Relaxed structures: Pt6CdAg3

Biaxial strain was applied to Pt6CdAg3 in the (010) plane. Positive strain is tensile. Indices refer to the conventional cell of the ordered crystal (Pm). On the hexagonal axes of the simpler crystal in which Cd and Ag aren't told apart, (010) is of the type {11-20}. The atoms and the rest of the lattice relaxed, so that the only stress is the imposed one.

Pt6CdAg3 (Pm), relaxed in r2SCAN:
{"group": "Pm", "cell": {"a": 4.832, "b": 2.811, "c": 11.891, "beta": 97.64}, "sites": [["Ag", "1a", 0.599, 0, 0.7986], ["Ag", "1b", 0.0995, 0.5, 0.7987], ["Ag", "1b", 0.9003, 0.5, 0.2014], ["Cd", "1a", 0.4005, 0, 0.2017], ["Pt", "1a", 0.1998, 0, 0.5991], ["Pt", "1a", 0.8024, 0, 0.4006], ["Pt", "1a", 0.9982, 0, 0.0002], ["Pt", "1b", 0.3017, 0.5, 0.3993], ["Pt", "1b", 0.4989, 0.5, 0.0013], ["Pt", "1b", 0.6997, 0.5, 0.5991]]}

Pt6CdAg3 (Pm), relaxed in HSE12s:
{"group": "Pm", "cell": {"a": 4.816, "b": 2.784, "c": 12.007, "beta": 97.74}, "sites": [["Ag", "1a", 0.5982, 0, 0.798], ["Ag", "1b", 0.0987, 0.5, 0.7982], ["Ag", "1b", 0.9012, 0.5, 0.2019], ["Cd", "1a", 0.4014, 0, 0.2027], ["Pt", "1a", 0.1996, 0, 0.5987], ["Pt", "1a", 0.8017, 0, 0.3998], ["Pt", "1a", 0.9987, 0, 0.0008], ["Pt", "1b", 0.3016, 0.5, 0.3988], ["Pt", "1b", 0.499, 0.5, 0.002], ["Pt", "1b", 0.6999, 0.5, 0.599]]}

Pt6CdAg3 (Pm), +0.75% biaxial strain in the (010) plane, relaxed in r2SCAN:
{"group": "Pm", "cell": {"a": 4.868, "b": 2.793, "c": 11.981, "beta": 97.64}, "sites": [["Ag", "1a", 0.599, 0, 0.7984], ["Ag", "1b", 0.0995, 0.5, 0.7986], ["Ag", "1b", 0.9003, 0.5, 0.2015], ["Cd", "1a", 0.4006, 0, 0.2019], ["Pt", "1a", 0.2001, 0, 0.5989], ["Pt", "1a", 0.8021, 0, 0.4006], ["Pt", "1a", 0.9981, 0, 0.0003], ["Pt", "1b", 0.3013, 0.5, 0.3992], ["Pt", "1b", 0.4989, 0.5, 0.0015], ["Pt", "1b", 0.7001, 0.5, 0.5991]]}

Pt6CdAg3 (Pm), +0.75% biaxial strain in the (010) plane, relaxed in PBEsol:
{"group": "Pm", "cell": {"a": 4.841, "b": 2.774, "c": 11.862, "beta": 97.66}, "sites": [["Ag", "1a", 0.599, 0, 0.7984], ["Ag", "1b", 0.0994, 0.5, 0.7988], ["Ag", "1b", 0.9004, 0.5, 0.2013], ["Cd", "1a", 0.4005, 0, 0.2015], ["Pt", "1a", 0.1999, 0, 0.5991], ["Pt", "1a", 0.8026, 0, 0.4013], ["Pt", "1a", 0.9978, 0, 0.9997], ["Pt", "1b", 0.3017, 0.5, 0.4003], ["Pt", "1b", 0.4988, 0.5, 0.0005], ["Pt", "1b", 0.6999, 0.5, 0.599]]}

Pt6CdAg3 (Pm), +0.75% biaxial strain in the (010) plane, relaxed in HSE06:
{"group": "Pm", "cell": {"a": 4.859, "b": 2.772, "c": 12.091, "beta": 97.8}, "sites": [["Ag", "1a", 0.5981, 0, 0.7978], ["Ag", "1b", 0.0986, 0.5, 0.798], ["Ag", "1b", 0.9012, 0.5, 0.202], ["Cd", "1a", 0.4015, 0, 0.2027], ["Pt", "1a", 0.1995, 0, 0.5987], ["Pt", "1a", 0.8017, 0, 0.4001], ["Pt", "1a", 0.9989, 0, 0.0007], ["Pt", "1b", 0.3015, 0.5, 0.3991], ["Pt", "1b", 0.4993, 0.5, 0.0018], ["Pt", "1b", 0.6997, 0.5, 0.599]]}

Pt6CdAg3 (Pm), +0.75% biaxial strain in the (010) plane, relaxed in HSE12s:
{"group": "Pm", "cell": {"a": 4.852, "b": 2.768, "c": 12.1, "beta": 97.74}, "sites": [["Ag", "1a", 0.5979, 0, 0.7979], ["Ag", "1b", 0.0983, 0.5, 0.798], ["Ag", "1b", 0.9016, 0.5, 0.202], ["Cd", "1a", 0.4018, 0, 0.2029], ["Pt", "1a", 0.1994, 0, 0.5986], ["Pt", "1a", 0.8016, 0, 0.3998], ["Pt", "1a", 0.999, 0, 0.0009], ["Pt", "1b", 0.3016, 0.5, 0.3988], ["Pt", "1b", 0.4993, 0.5, 0.0022], ["Pt", "1b", 0.6996, 0.5, 0.5989]]}

Pt6CdAg3 (Pm), +1.5% biaxial strain in the (010) plane, relaxed in r2SCAN:
{"group": "Pm", "cell": {"a": 4.904, "b": 2.777, "c": 12.07, "beta": 97.64}, "sites": [["Ag", "1a", 0.5991, 0, 0.7983], ["Ag", "1b", 0.0996, 0.5, 0.7985], ["Ag", "1b", 0.9002, 0.5, 0.2016], ["Cd", "1a", 0.4006, 0, 0.2021], ["Pt", "1a", 0.2006, 0, 0.5988], ["Pt", "1a", 0.8015, 0, 0.4006], ["Pt", "1a", 0.9981, 0, 0.0004], ["Pt", "1b", 0.3008, 0.5, 0.3991], ["Pt", "1b", 0.4989, 0.5, 0.0016], ["Pt", "1b", 0.7006, 0.5, 0.599]]}

Pt6CdAg3 (Pm), +1.5% biaxial strain in the (010) plane, relaxed in PBEsol:
{"group": "Pm", "cell": {"a": 4.877, "b": 2.759, "c": 11.951, "beta": 97.66}, "sites": [["Ag", "1a", 0.5989, 0, 0.7983], ["Ag", "1b", 0.0994, 0.5, 0.7986], ["Ag", "1b", 0.9004, 0.5, 0.2015], ["Cd", "1a", 0.4006, 0, 0.2017], ["Pt", "1a", 0.2001, 0, 0.599], ["Pt", "1a", 0.8025, 0, 0.4014], ["Pt", "1a", 0.9976, 0, 0.9998], ["Pt", "1b", 0.3015, 0.5, 0.4003], ["Pt", "1b", 0.4987, 0.5, 0.0005], ["Pt", "1b", 0.7002, 0.5, 0.5989]]}

Pt6CdAg3 (Pm), +1.5% biaxial strain in the (010) plane, relaxed in HSE06:
{"group": "Pm", "cell": {"a": 4.895, "b": 2.758, "c": 12.181, "beta": 97.8}, "sites": [["Ag", "1a", 0.5977, 0, 0.7976], ["Ag", "1b", 0.0981, 0.5, 0.7978], ["Ag", "1b", 0.9017, 0.5, 0.2022], ["Cd", "1a", 0.4019, 0, 0.2029], ["Pt", "1a", 0.1993, 0, 0.5986], ["Pt", "1a", 0.8018, 0, 0.4001], ["Pt", "1a", 0.9989, 0, 0.0008], ["Pt", "1b", 0.3016, 0.5, 0.399], ["Pt", "1b", 0.4994, 0.5, 0.002], ["Pt", "1b", 0.6995, 0.5, 0.5988]]}

Pt6CdAg3 (Pm), +1.5% biaxial strain in the (010) plane, relaxed in HSE12s:
{"group": "Pm", "cell": {"a": 4.888, "b": 2.755, "c": 12.19, "beta": 97.74}, "sites": [["Ag", "1a", 0.5975, 0, 0.7977], ["Ag", "1b", 0.0979, 0.5, 0.7978], ["Ag", "1b", 0.902, 0.5, 0.2022], ["Cd", "1a", 0.4023, 0, 0.2031], ["Pt", "1a", 0.1991, 0, 0.5985], ["Pt", "1a", 0.8016, 0, 0.3998], ["Pt", "1a", 0.9993, 0, 0.001], ["Pt", "1b", 0.3016, 0.5, 0.3987], ["Pt", "1b", 0.4996, 0.5, 0.0024], ["Pt", "1b", 0.6992, 0.5, 0.5988]]}

Pt6CdAg3 (Pm), +2.25% biaxial strain in the (010) plane, relaxed in r2SCAN:
{"group": "Pm", "cell": {"a": 4.941, "b": 2.763, "c": 12.159, "beta": 97.64}, "sites": [["Ag", "1a", 0.5991, 0, 0.7981], ["Ag", "1b", 0.0997, 0.5, 0.7984], ["Ag", "1b", 0.9001, 0.5, 0.2018], ["Cd", "1a", 0.4005, 0, 0.2023], ["Pt", "1a", 0.2014, 0, 0.5986], ["Pt", "1a", 0.8008, 0, 0.4006], ["Pt", "1a", 0.998, 0, 0.0005], ["Pt", "1b", 0.3001, 0.5, 0.399], ["Pt", "1b", 0.4989, 0.5, 0.0018], ["Pt", "1b", 0.7014, 0.5, 0.5989]]}

Pt6CdAg3 (Pm), +2.25% biaxial strain in the (010) plane, relaxed in PBEsol:
{"group": "Pm", "cell": {"a": 4.913, "b": 2.745, "c": 12.039, "beta": 97.66}, "sites": [["Ag", "1a", 0.5989, 0, 0.7981], ["Ag", "1b", 0.0993, 0.5, 0.7985], ["Ag", "1b", 0.9004, 0.5, 0.2017], ["Cd", "1a", 0.4006, 0, 0.2019], ["Pt", "1a", 0.2005, 0, 0.5988], ["Pt", "1a", 0.8022, 0, 0.4015], ["Pt", "1a", 0.9975, 0, 0.9998], ["Pt", "1b", 0.3012, 0.5, 0.4004], ["Pt", "1b", 0.4987, 0.5, 0.0006], ["Pt", "1b", 0.7006, 0.5, 0.5988]]}

Pt6CdAg3 (Pm), +2.25% biaxial strain in the (010) plane, relaxed in HSE06:
{"group": "Pm", "cell": {"a": 4.931, "b": 2.746, "c": 12.271, "beta": 97.8}, "sites": [["Ag", "1a", 0.5972, 0, 0.7974], ["Ag", "1b", 0.0977, 0.5, 0.7976], ["Ag", "1b", 0.9022, 0.5, 0.2025], ["Cd", "1a", 0.4025, 0, 0.2032], ["Pt", "1a", 0.1991, 0, 0.5984], ["Pt", "1a", 0.8019, 0, 0.4002], ["Pt", "1a", 0.999, 0, 0.0009], ["Pt", "1b", 0.3018, 0.5, 0.399], ["Pt", "1b", 0.4995, 0.5, 0.0023], ["Pt", "1b", 0.6992, 0.5, 0.5987]]}

Pt6CdAg3 (Pm), +2.25% biaxial strain in the (010) plane, relaxed in HSE12s:
{"group": "Pm", "cell": {"a": 4.924, "b": 2.743, "c": 12.28, "beta": 97.74}, "sites": [["Ag", "1a", 0.597, 0, 0.7974], ["Ag", "1b", 0.0974, 0.5, 0.7975], ["Ag", "1b", 0.9025, 0.5, 0.2024], ["Cd", "1a", 0.4028, 0, 0.2034], ["Pt", "1a", 0.1988, 0, 0.5983], ["Pt", "1a", 0.8017, 0, 0.3998], ["Pt", "1a", 0.9994, 0, 0.0012], ["Pt", "1b", 0.3018, 0.5, 0.3986], ["Pt", "1b", 0.4997, 0.5, 0.0027], ["Pt", "1b", 0.6989, 0.5, 0.5986]]}

Pt6CdAg3 (Pm), +2.25% biaxial strain in the (010) plane, other dimensions held, relaxed in r2SCAN:
{"group": "Pm", "cell": {"a": 4.941, "b": 2.811, "c": 12.159, "beta": 97.64}, "sites": [["Ag", "1a", 0.5988, 0, 0.7979], ["Ag", "1b", 0.0993, 0.5, 0.7982], ["Ag", "1b", 0.9005, 0.5, 0.2021], ["Cd", "1a", 0.4009, 0, 0.2025], ["Pt", "1a", 0.2003, 0, 0.5982], ["Pt", "1a", 0.802, 0, 0.4009], ["Pt", "1a", 0.998, 0, 0.0006], ["Pt", "1b", 0.3012, 0.5, 0.3992], ["Pt", "1b", 0.4988, 0.5, 0.002], ["Pt", "1b", 0.7002, 0.5, 0.5984]]}

Pt6CdAg3 (Pm), +2.25% biaxial strain in the (010) plane, other dimensions held, relaxed in PBEsol:
{"group": "Pm", "cell": {"a": 4.913, "b": 2.791, "c": 12.039, "beta": 97.66}, "sites": [["Ag", "1a", 0.5987, 0, 0.7979], ["Ag", "1b", 0.0992, 0.5, 0.7983], ["Ag", "1b", 0.9006, 0.5, 0.2019], ["Cd", "1a", 0.4008, 0, 0.2021], ["Pt", "1a", 0.1999, 0, 0.5984], ["Pt", "1a", 0.8029, 0, 0.4018], ["Pt", "1a", 0.9976, 0, 0.9999], ["Pt", "1b", 0.3019, 0.5, 0.4006], ["Pt", "1b", 0.4987, 0.5, 0.0008], ["Pt", "1b", 0.6999, 0.5, 0.5984]]}

Pt6CdAg3 (Pm), +2.25% biaxial strain in the (010) plane, other dimensions held, relaxed in HSE06:
{"group": "Pm", "cell": {"a": 4.931, "b": 2.788, "c": 12.271, "beta": 97.8}, "sites": [["Ag", "1a", 0.5975, 0, 0.7972], ["Ag", "1b", 0.098, 0.5, 0.7974], ["Ag", "1b", 0.9019, 0.5, 0.2027], ["Cd", "1a", 0.4022, 0, 0.2035], ["Pt", "1a", 0.1991, 0, 0.5979], ["Pt", "1a", 0.8018, 0, 0.4003], ["Pt", "1a", 0.9991, 0, 0.0011], ["Pt", "1b", 0.3017, 0.5, 0.3991], ["Pt", "1b", 0.4995, 0.5, 0.0025], ["Pt", "1b", 0.6993, 0.5, 0.5982]]}

Pt6CdAg3 (Pm), +2.25% biaxial strain in the (010) plane, other dimensions held, relaxed in HSE12s:
{"group": "Pm", "cell": {"a": 4.924, "b": 2.783, "c": 12.28, "beta": 97.74}, "sites": [["Ag", "1a", 0.5971, 0, 0.7972], ["Ag", "1b", 0.0975, 0.5, 0.7974], ["Ag", "1b", 0.9024, 0.5, 0.2026], ["Cd", "1a", 0.4027, 0, 0.2037], ["Pt", "1a", 0.1989, 0, 0.5978], ["Pt", "1a", 0.8019, 0, 0.4], ["Pt", "1a", 0.9992, 0, 0.0014], ["Pt", "1b", 0.302, 0.5, 0.3987], ["Pt", "1b", 0.4993, 0.5, 0.003], ["Pt", "1b", 0.699, 0.5, 0.5982]]}
